Relaxed structures: Ti5RuAl10

In Ti5RuAl10, every Ru atom was replaced by Co, Mo or Rh. Each began in the structure of Ti5RuAl10, and the atoms and the lattice relaxed within its symmetry.

Ti5CoAl10 (P4mm), relaxed in PBEsol (VASP):
{"group": "P4mm", "cell": {"a": 3.876, "c": 16.057}, "sites": [["Al", "1a", 0, 0, 0.6185], ["Al", "1b", 0.5, 0.5, 0.876], ["Al", "2c", 0, 0.5, 0.0053], ["Al", "2c", 0, 0.5, 0.2613], ["Al", "2c", 0, 0.5, 0.4871], ["Al", "2c", 0, 0.5, 0.7462], ["Co", "1a", 0, 0, 0.3757], ["Ti", "1a", 0, 0, 0.124], ["Ti", "1a", 0, 0, 0.8799], ["Ti", "1b", 0.5, 0.5, 0.1395], ["Ti", "1b", 0.5, 0.5, 0.3755], ["Ti", "1b", 0.5, 0.5, 0.6109]]}

Ti5MoAl10 (P4mm), relaxed in PBEsol (VASP):
{"group": "P4mm", "cell": {"a": 3.864, "c": 16.567}, "sites": [["Al", "1a", 0, 0, 0.6242], ["Al", "1b", 0.5, 0.5, 0.876], ["Al", "2c", 0, 0.5, 0.0021], ["Al", "2c", 0, 0.5, 0.2515], ["Al", "2c", 0, 0.5, 0.4973], ["Al", "2c", 0, 0.5, 0.7498], ["Mo", "1a", 0, 0, 0.3737], ["Ti", "1a", 0, 0, 0.1199], ["Ti", "1a", 0, 0, 0.8796], ["Ti", "1b", 0.5, 0.5, 0.1291], ["Ti", "1b", 0.5, 0.5, 0.3758], ["Ti", "1b", 0.5, 0.5, 0.6202]]}

Ti5RhAl10 (P4mm), relaxed in PBEsol (VASP):
{"group": "P4mm", "cell": {"a": 3.898, "c": 16.141}, "sites": [["Al", "1a", 0, 0, 0.621], ["Al", "1b", 0.5, 0.5, 0.8761], ["Al", "2c", 0, 0.5, 0.0042], ["Al", "2c", 0, 0.5, 0.2572], ["Al", "2c", 0, 0.5, 0.4908], ["Al", "2c", 0, 0.5, 0.7475], ["Rh", "1a", 0, 0, 0.3761], ["Ti", "1a", 0, 0, 0.1217], ["Ti", "1a", 0, 0, 0.88], ["Ti", "1b", 0.5, 0.5, 0.1374], ["Ti", "1b", 0.5, 0.5, 0.3752], ["Ti", "1b", 0.5, 0.5, 0.613]]}
